Relaxed structures: LaYAl2O6

In LaYAl2O6, every La atom was replaced by Sc, Ti or Lu. Each began in the structure of LaYAl2O6, and the atoms and the lattice relaxed within its symmetry.

TiYAl2O6 (I-42m), spin-polarized, unstable to distortion according to a learned potential, relaxed in PBEsol (VASP):
{"group": "I-42m", "cell": {"a": 5.094, "c": 7.328}, "sites": [["Al", "4d", 0, 0.5, 0.25], ["O", "4c", 0, 0.5, 0], ["O", "8i", 0.1738, 0.1738, 0.7315], ["Ti", "2b", 0, 0, 0.5], ["Y", "2a", 0, 0, 0]]}

LuYAl2O6 (I-42m), unstable to distortion according to a learned potential, relaxed in PBEsol (VASP):
{"group": "I-42m", "cell": {"a": 5.162, "c": 7.372}, "sites": [["Al", "4d", 0, 0.5, 0.25], ["Lu", "2b", 0, 0, 0.5], ["O", "4c", 0, 0.5, 0], ["O", "8i", 0.1857, 0.1857, 0.7442], ["Y", "2a", 0, 0, 0]]}
